Relaxed structures: Y3GaSe2

In Y3GaSe2, a fraction x of the Ga atoms was replaced by Al. Every composition used one cell of 12 atoms with 2 of these sites, and the atoms and the lattice relaxed.

Y3GaSe2 (C2/m), relaxed in r2SCAN:
{"group": "C2/m", "cell": {"a": 7.069, "b": 12.662, "c": 4.014, "beta": 124.56}, "sites": [["Ga", "2d", 0, 0.5, 0.5], ["Se", "4h", 0, 0.1693, 0.5], ["Y", "2a", 0, 0, 0], ["Y", "4g", 0, 0.3366, 0]]}

Y3GaSe2 (C2/m), relaxed in PBEsol:
{"group": "C2/m", "cell": {"a": 6.963, "b": 12.496, "c": 3.948, "beta": 124.43}, "sites": [["Ga", "2d", 0, 0.5, 0.5], ["Se", "4h", 0, 0.1679, 0.5], ["Y", "2a", 0, 0, 0], ["Y", "4g", 0, 0.333, 0]]}

Y3GaSe2 (C2/m), relaxed in HSE06:
{"group": "C2/m", "cell": {"a": 7.051, "b": 12.681, "c": 3.988, "beta": 124.39}, "sites": [["Ga", "2d", 0, 0.5, 0.5], ["Se", "4h", 0, 0.1691, 0.5], ["Y", "2a", 0, 0, 0], ["Y", "4g", 0, 0.3352, 0]]}

Y6AlGaSe4 (C2/m), relaxed in PBEsol:
{"group": "C2/m", "cell": {"a": 6.978, "b": 12.591, "c": 6.989, "beta": 111.29}, "sites": [["Al", "2c", 0, 0, 0.5], ["Ga", "2b", 0, 0.5, 0], ["Se", "4g", 0, 0.1664, 0], ["Se", "4h", 0, 0.3324, 0.5], ["Y", "4i", 0.2456, 0.5, 0.7521], ["Y", "8j", 0.2473, 0.3302, 0.2477]]}

Y6AlGaSe4 (C2/m), relaxed in HSE06:
{"group": "C2/m", "cell": {"a": 7.065, "b": 12.764, "c": 7.071, "beta": 111.47}, "sites": [["Al", "2c", 0, 0, 0.5], ["Ga", "2b", 0, 0.5, 0], ["Se", "4g", 0, 0.1679, 0], ["Se", "4h", 0, 0.3313, 0.5], ["Y", "4i", 0.2464, 0.5, 0.752], ["Y", "8j", 0.2478, 0.3326, 0.2482]]}

Y3AlSe2 (C2/m), relaxed in r2SCAN:
{"group": "C2/m", "cell": {"a": 7.099, "b": 12.866, "c": 3.991, "beta": 124.15}, "sites": [["Al", "2d", 0, 0.5, 0.5], ["Se", "4h", 0, 0.1677, 0.5], ["Y", "2a", 0, 0, 0], ["Y", "4g", 0, 0.3308, 0]]}

Y3AlSe2 (C2/m), relaxed in PBEsol:
{"group": "C2/m", "cell": {"a": 6.992, "b": 12.691, "c": 3.931, "beta": 124.13}, "sites": [["Al", "2d", 0, 0.5, 0.5], ["Se", "4h", 0, 0.1662, 0.5], ["Y", "2a", 0, 0, 0], ["Y", "4g", 0, 0.3275, 0]]}
